Orthorhombic LiZrNbCu from first principles

The starting structure is that of CuZr (P2_1/m), with 1/2 of the Zr replaced by Nb and 1/2 of the Cu replaced by Li in one ordered arrangement.

How was it computed?
We optimised the atoms and lattice with plane-wave PBE, keeping the symmetry. We then ran r2SCAN on the result. For comparison we relaxed it with the machine-learned potential MACE-MPA-0.

Computing times, on virtual CPUs of a shared Intel Xeon (Granite Rapids) server
Method | k-points | One run
PBE | 14×9×4 | 2.2 min on 2 CPUs
r2SCAN | 14×9×4 | 4 min on 1 CPU
MACE-MPA-0 | n/a | under 1 s on 1 CPU
One run is the wall time to compute the 8-atom cell from scratch, at fixed geometry with those k-points, plus any analysis of its bands, orbitals and charges, which differs between methods.

The density of states is a broadened average over interpolated bands, and can be 20% or more from the value at the Fermi level itself.

Where are the atoms?
data_LiZrNbCu
_symmetry_space_group_name_H-M 'Pmm2'
_symmetry_Int_Tables_number 25
_cell_length_a 2.731
_cell_length_b 4.323
_cell_length_c 11.256
_cell_angle_alpha 90
_cell_angle_beta 90
_cell_angle_gamma 90
loop_
_atom_site_label
_atom_site_fract_x
_atom_site_fract_y
_atom_site_fract_z
Li1 0 0.5 0.1898
Li2 0.5 0 0.8113
Cu1 0 0 0.3088
Cu2 0.5 0.5 0.6906
Zr1 0 0 0.5766
Zr2 0 0.5 0.9254
Nb1 0.5 0 0.0832
Nb2 0.5 0.5 0.4143

What is known of its stability?
At 0 K, PBE finds no imaginary vibration at the zone centre, though MACE-MPA-0 finds it unstable, with imaginary vibration in a supercell of 64 atoms (down to 42i cm⁻¹). In PBE it is unstable against its elements.

What does the calculation predict?
Formation energy (eV/atom): PBE gives 0.186, MACE-MPA-0 gives 0.167
Volume per atom (Å³): PBE gives 16.61, MACE-MPA-0 gives 16.66
Bulk modulus (GPa): PBE gives 94, MACE-MPA-0 gives 87
Density of states at E_F (states/eV per atom): PBE gives 0.82, r2SCAN gives 0.72

It has no band gap in PBE, and the states at the Fermi level are mainly Nb d and Zr d.